Relaxed structures: CdSnO3

Films of CdSnO3 with (001) faces were cut to different thicknesses. Each has the bulk's composition, and bare surfaces. Indices refer to the conventional cell of the ordered crystal (Pnma). The in-plane lattice was held at the bulk's, and all atoms relaxed.

The (001) surface of CdSnO3 (Pnma), 5.5 Å film, relaxed in PBEsol (GPAW):
20
Lattice="5.5871 0 0 0 7.9031 0 0 0 17.8724" pbc="T T F"
O 1.036 4.214 6.669
O 1.036 7.64 6.669
Cd 0.235 1.976 7.107
O 2.514 1.976 7.095
Cd 5.505 5.927 7.398
Sn 2.622 0.053 7.789
Sn 2.622 3.899 7.789
O 3.26 5.927 7.99
O 4.553 0.42 8.27
O 4.553 3.531 8.27
O 1.76 0.42 9.602
O 1.76 3.531 9.602
O 0.466 5.927 9.883
Sn 5.416 0.053 10.084
Sn 5.416 3.899 10.084
Cd 2.712 5.927 10.475
Cd 3.028 1.976 10.766
O 5.308 1.976 10.777
O 3.829 4.214 11.203
O 3.829 7.64 11.203

The (001) surface of CdSnO3 (Pnma), 8.2 Å film, relaxed in PBEsol (GPAW):
30
Lattice="5.5871 0 0 0 7.9031 0 0 0 20.6163" pbc="T T F"
O 0.991 4.021 6.687
O 0.991 7.833 6.687
O 3.187 1.976 6.817
Cd 5.521 1.976 7.212
Cd 0.014 5.927 7.424
Sn 2.707 0.141 7.649
Sn 2.707 3.81 7.649
O 3.216 5.927 7.748
O 4.531 0.349 8.553
O 4.531 3.602 8.553
O 1.779 0.5 9.422
O 1.779 3.451 9.422
O 0.422 5.927 9.685
Cd 2.63 5.927 10.071
Sn 0 0 10.308
Sn 0 3.952 10.308
Cd 2.957 1.976 10.545
O 5.165 1.976 10.931
O 3.808 4.452 11.195
O 3.808 7.403 11.195
O 1.056 4.301 12.064
O 1.056 7.554 12.064
O 2.371 1.976 12.868
Sn 2.881 4.093 12.967
Sn 2.881 7.762 12.967
Cd 5.573 1.976 13.192
Cd 0.066 5.927 13.404
O 2.4 5.927 13.799
O 4.596 0.07 13.929
O 4.596 3.882 13.929

The (001) surface of CdSnO3 (Pnma), 11.0 Å film, relaxed in PBEsol (GPAW):
40
Lattice="5.5871 0 0 0 7.9031 0 0 0 23.3602" pbc="T T F"
O 0.919 4.012 6.689
O 0.919 7.843 6.689
O 3.113 1.976 6.825
Cd 5.454 1.976 7.179
Cd 5.542 5.927 7.359
Sn 2.66 0.095 7.627
Sn 2.66 3.857 7.627
O 3.239 5.927 7.599
O 4.451 0.408 8.588
O 4.451 3.543 8.588
O 1.794 0.401 9.432
O 1.794 3.551 9.432
O 0.346 5.927 9.621
Cd 3.053 1.976 10.336
Sn 5.56 3.966 10.27
Sn 5.56 7.888 10.27
Cd 2.497 5.927 10.401
O 5.264 1.976 10.866
O 3.884 4.463 11.365
O 3.884 7.392 11.365
O 1.09 4.463 11.995
O 1.09 7.392 11.995
O 2.471 1.976 12.495
Cd 0.26 1.976 13.024
Cd 5.291 5.927 12.96
Sn 2.767 3.966 13.09
Sn 2.767 7.888 13.09
O 3.139 5.927 13.739
O 4.588 0.401 13.929
O 4.588 3.551 13.929
O 1.657 0.408 14.772
O 1.657 3.543 14.772
Sn 5.454 0.095 15.733
Sn 5.454 3.857 15.733
O 0.446 5.927 15.762
Cd 2.749 5.927 16.001
Cd 2.66 1.976 16.181
O 0.319 1.976 16.535
O 3.713 4.012 16.671
O 3.713 7.843 16.671
